GdNbV4 (P-3m1)

The starting structure is that of ZrTiMn4 (P-3m1), with Zr replaced by Gd, Mn replaced by V, and Ti replaced by Nb.

VASP relaxed the atoms and the lattice in PBE+U, with PBE PAW potentials (V_pv, Nb_pv, Gd), a 520 eV cutoff, Gaussian smearing of 0.1 eV, U = 6 eV on Gd f and 6×6×3 k-points along the computed cell's own vectors. The spins are collinear and spin–orbit coupling is left out, so no moment has an orbital part. An atom's moment is the part within a sphere round it, so the atoms' moments needn't add up to the cell's. In a test, such moments on V to Ni lay typically 0.2 to 0.4 μB from measured ordered moments.

Computing times, on virtual CPUs of a shared Intel Xeon server
Method | k-points | Work | Runs | Total CPU time
PBE+U (VASP) | 6×6×3 | 1 cell of 12 atoms, relaxed | 4 | 3 h
A total includes any relaxation, mostly from another method's geometry, and further runs for band edges, spin states, other properties or references, whose cells and meshes can differ.

The PBE+U formation energy is against the pure elements, each relaxed by the same method, and has no fitted corrections. In a test on known compounds, such values lay typically 0.05 eV per atom from measured enthalpies, and over 0.18 in one case of ten.

Property | Method and value
Net spin moment of the 12-atom cell | PBE+U gives 14.70 μB
Formation energy | PBE+U gives 0.193 eV/atom
Volume | PBE+U gives 16.95 Å³ per atom

In PBE+U the state given has antiparallel spins that don't cancel, and no gap or one of under 0.1 eV. Its spins started with sizes of 2.5 μB on V and 7 μB on Gd. The crystal was first relaxed from a start with the spin of Gd opposed to those of the 3d metals, and two other patterns of signs were then tried at that geometry. Both ended with much the same moments as the first. An order that wasn't tried may lie lower. The relaxation kept the symmetry of the atoms and their starting spins. Any distortions of under 0.02 Å were then averaged out.

As the formation energy is positive, the crystal is unstable against its elements in this method.

The crystal is trigonal, P-3m1 (No. 164), with a = 5.163 Å, c = 8.812 Å. These and the sites are of the conventional cell, and the computed one has 12 atoms.

Element | Site | Position | Spin moment in PBE+U (μB)
V | 6i | 0.3357, 0.1679, 0.2258 | 0.10
V | 1b | 0, 0, 1/2 | −0.74
V | 1a | 0, 0, 0 | −0.06
Nb | 2d | 1/3, 2/3, 0.0565 | −0.01
Gd | 2d | 1/3, 2/3, 0.4300 | 7.00